Relaxed structures: HfZr4C4

One point defect at a time was put into HfZr4C4: C vacancy; Zr vacancy. The perfect cell has 36 atoms. Its lattice was held, and the atoms relaxed.

A neutral C vacancy in HfZr4C4 (I4/m), 36-atom cell, relaxed in r2SCAN:
35
Lattice="0 7.4468 -4.6954 0 7.4468 4.6954 7.4468 0 4.6954" pbc="T T T"
Zr 2.333 6.632 -2.356
Zr 0.791 9.773 -2.331
C 0.736 2.185 0
Zr 1.412 4.525 0
Zr 4.525 6.029 0
C 2.194 6.733 0
Hf 0.085 7.418 0
C 5.231 8.185 0
Zr 2.909 8.869 0
C 0.712 9.636 0
Zr 1.4 11.981 0
C 3.006 1.516 2.333
C 5.92 2.982 2.331
Hf 3.729 3.714 2.348
C 1.527 4.443 2.348
Zr 5.133 8.262 2.268
Zr 0.791 9.773 2.331
Hf 3.729 11.16 2.347
C 1.527 11.89 2.348
C 4.452 13.392 2.333
Zr 6.636 5.146 2.359
C 4.452 5.946 2.363
Zr 2.333 6.632 2.356
C 3.006 8.963 2.362
C 5.92 10.429 2.364
Zr 6.053 2.931 4.695
C 6.73 5.272 4.695
Zr 4.526 5.952 4.695
C 2.191 6.735 4.695
Zr 2.821 8.868 4.695
Zr 6.065 10.438 4.695
C 6.715 12.671 4.695
Hf 7.438 14.874 4.695
Zr 6.636 5.146 7.031
Zr 5.133 8.262 7.123

A neutral C vacancy in HfZr4C4 (I4/m), 36-atom cell, relaxed in PBEsol:
35
Lattice="0 7.3795 -4.6551 0 7.3795 4.6551 7.3795 0 4.6551" pbc="T T T"
Zr 2.302 6.581 -2.333
Zr 0.779 9.677 -2.313
C 0.731 2.17 0
Zr 1.407 4.478 0
Zr 4.478 5.967 0
C 2.179 6.67 0
Hf 0.076 7.354 0
C 5.18 8.113 0
Zr 2.89 8.797 0
C 0.706 9.556 0
Zr 1.394 11.866 0
C 2.978 1.496 2.312
C 5.871 2.956 2.312
Hf 3.695 3.682 2.331
C 1.508 4.405 2.328
Zr 6.583 5.105 2.339
C 4.414 5.897 2.342
Zr 2.302 6.581 2.333
Zr 5.095 8.177 2.251
C 2.978 8.876 2.343
Zr 0.779 9.677 2.313
C 5.871 10.335 2.343
Hf 3.695 11.062 2.324
C 1.508 11.784 2.327
C 4.414 13.276 2.313
Zr 5.991 2.91 4.655
C 6.665 5.218 4.655
Zr 4.474 5.895 4.655
C 2.181 6.671 4.655
Zr 2.809 8.794 4.655
Zr 6.001 10.345 4.655
C 6.652 12.552 4.655
Hf 7.37 14.741 4.655
Zr 6.583 5.105 6.971
Zr 5.095 8.177 7.059

A neutral Zr vacancy in HfZr4C4 (I4/m), 36-atom cell, relaxed in r2SCAN:
35
Lattice="0 7.4468 -4.6954 0 7.4468 4.6954 7.4468 0 4.6954" pbc="T T T"
Zr 2.324 6.668 -2.391
Zr 0.853 9.745 -2.401
C 0.597 2.254 0
Zr 1.397 4.519 0
Zr 4.552 6.05 0
C 2.211 6.713 0
Hf 0.033 7.423 0
C 5.259 8.171 0
Zr 2.909 8.846 0
C 0.73 9.648 0
Zr 1.39 11.954 0
C 3.016 9.005 2.245
C 5.885 3.001 2.325
Hf 3.704 3.709 2.309
C 1.531 4.422 2.324
Zr 6.616 5.123 2.345
C 4.447 13.396 2.332
C 4.447 5.949 2.364
Zr 2.324 6.668 2.391
Zr 5.094 8.28 2.368
Zr 0.853 9.745 2.401
C 5.885 10.448 2.37
Hf 3.704 11.155 2.387
C 1.531 11.868 2.371
C 3.016 1.559 2.45
Zr 6.002 2.914 4.695
C 6.715 5.251 4.695
Zr 4.518 6.112 4.695
C 2.171 6.587 4.695
Hf 0.076 7.486 4.695
C 5.415 8.139 4.695
Zr 6.043 10.316 4.695
C 6.719 12.698 4.695
Zr 6.616 5.123 7.046
Zr 5.094 8.28 7.023

A neutral Zr vacancy in HfZr4C4 (I4/m), 36-atom cell, relaxed in PBEsol:
35
Lattice="0 7.3795 -4.6551 0 7.3795 4.6551 7.3795 0 4.6551" pbc="T T T"
Zr 2.295 6.613 -2.363
Zr 0.831 9.652 -2.372
C 0.605 2.236 0
Zr 1.392 4.469 0
Zr 4.503 5.991 0
C 2.198 6.651 0
Hf 0.033 7.357 0
C 5.207 8.097 0
Zr 2.892 8.774 0
C 0.722 9.567 0
Zr 1.384 11.839 0
C 2.986 8.914 2.235
C 5.841 2.973 2.308
Hf 3.673 3.678 2.296
C 1.509 4.386 2.308
Zr 6.566 5.086 2.325
C 4.407 5.895 2.34
Zr 5.061 8.195 2.347
C 5.841 10.352 2.347
C 1.509 11.766 2.347
C 4.407 13.275 2.315
C 2.986 1.534 2.42
Zr 2.295 6.613 2.363
Zr 0.831 9.652 2.372
Hf 3.673 11.057 2.359
Zr 5.943 2.897 4.655
C 6.654 5.199 4.655
Zr 4.472 6.046 4.655
C 2.163 6.538 4.655
Hf 0.071 7.416 4.655
C 5.349 8.069 4.655
Zr 5.98 10.235 4.655
C 6.657 12.578 4.655
Zr 6.566 5.086 6.985
Zr 5.061 8.195 6.963
